BaLa2HfO6 (R3)

This crystal was built from SrLa2HfO6 (R3) by replacing Sr by Ba.

Our DFT code relaxed the cell in PBEsol, with our DFT code's soft PAW datasets, plane waves to 420 eV, Gaussian smearing of 0.02 eV. That geometry also served for the hybrid HSE06 (VASP). A copy was also relaxed with the machine-learned potential MACE-MPA-0 and r2SCAN (our DFT code).

Computing times, on virtual CPUs of a shared AMD EPYC server
Method | k-points | One run
PBEsol (our DFT code) | 5×5×5 | 33 s on 1 CPU
r2SCAN (our DFT code) | 5×5×5 | 31 s on 1 CPU
rMGGAC (VASP) | 5×5×5 | not given
HSE06 (VASP) | 3×3×3 | not given
RS-DDH (our DFT code) | 3×3×3 | 54 s on 1 CPU
HSE06+BSE (VASP) | 4×4×4 | not given
MACE-MPA-0 | n/a | under 1 s on 1 CPU
One run is the wall time to compute the 10-atom cell from scratch, at fixed geometry with those k-points, plus any analysis of its bands, orbitals and charges, which differs between methods. One run of RS-DDH (our DFT code) leaves out the run for its permittivity. The time of a method with +BSE in its name includes its semilocal bands and screening, but not the run whose gap it borrows.

The crystal is trigonal (R3). Its primitive cell in fractional coordinates:
a, b, c = 6.259, 6.259, 6.259 Å; α, β, γ = 57.94°, 57.94°, 57.94°
O 0.2277 0.5747 0.8389
O 0.5747 0.8389 0.2277
O 0.8389 0.2277 0.5747
O 0.4262 0.1183 0.6355
O 0.1183 0.6355 0.4262
O 0.6355 0.4262 0.1183
Ba 0.0126 0.0126 0.0126
La 0.7822 0.7822 0.7822
La 0.2735 0.2735 0.2735
Hf 0.4868 0.4868 0.4868

Ba has 6 O at 2.53 to 2.86 Å; La has 6 O at 2.32 to 2.51 Å; Hf has 6 O at 2.08 to 2.15 Å.

At 0 K, PBEsol finds no imaginary vibration at the zone centre.

Property | PBEsol | HSE06 | MACE-MPA-0 | r2SCAN
Band gap (eV) | 3.84 | 5.45 | n/a | 4.41
Formation energy (eV/atom) | −3.324 | n/a | −3.461 | −3.538
Volume per atom (Å³) | 16.52 | n/a | 17.28 | 16.91
Mean static permittivity | 19.7 | n/a | n/a | 19.3
Bulk modulus (GPa) | 106 | n/a | 103 | 106
Harmonic-mean electron mass (m_e) | 0.547 | n/a | n/a | 0.602
Harmonic-mean hole mass (m_e) | 1.63 | n/a | n/a | 1.70

In PBEsol the gap is indirect; the valence edge is mainly O p.